Computed properties of Pb2SnNb3O9 (P4/mmm)

Pb2SnNb3O9 was derived from Pb2SnTi3O9 (P4/mmm; itself made from PbTiO3 by substitution) by replacing Ti by Nb.

VASP relaxed the cell in PBE, with PBE PAW potentials (O, Nb_sv, Sn_d, Pb_d), a 520 eV cutoff, Gaussian smearing of 0.1 eV. A copy was also relaxed with the machine-learned potential MACE-MPA-0.

Computing times, on virtual CPUs of a shared server
Method | k-points | One run
PBE (VASP) | 8×8×3 | 3.8 min on 4 CPUs
MACE-MPA-0 | n/a | under 1 s on 1 CPU
One run is the wall time to compute the 15-atom cell from scratch, at fixed geometry with those k-points, plus any analysis of its bands, orbitals and charges, which differs between methods.

A machine-learned potential finds that this structure, once disturbed, distorts and gains at least 8 meV per atom. The density of states is a broadened average over interpolated bands, and can be 20% or more from the value at the Fermi level itself.

The crystal is tetragonal (P4/mmm). Its primitive cell in fractional coordinates:
a, b, c = 4.076, 4.076, 12.226 Å; α, β, γ = 90°, 90°, 90°
O 0.5 0 0
O 0.5 0.5 0.8333
O 0 0.5 0
O 0.5 0 0.3335
O 0.5 0.5 0.1667
O 0 0.5 0.3335
O 0.5 0 0.6665
O 0.5 0.5 0.5
O 0 0.5 0.6665
Nb 0.5 0.5 0
Nb 0.5 0.5 0.3342
Nb 0.5 0.5 0.6658
Sn 0 0 0.5
Pb 0 0 0.8319
Pb 0 0 0.1681

At 0 K, MACE-MPA-0 finds a vibration that is very soft or unstable.

Formation energy (eV/atom): PBE gives −1.988, MACE-MPA-0 gives −2.039
Volume per atom (Å³): PBE gives 13.54, MACE-MPA-0 gives 13.94
Bulk modulus (GPa): MACE-MPA-0 gives 185
Density of states within 0.4 eV of E_F (states/eV per atom): PBE gives 0.37

It has no band gap in PBE, and the states at the Fermi level are mainly Nb d.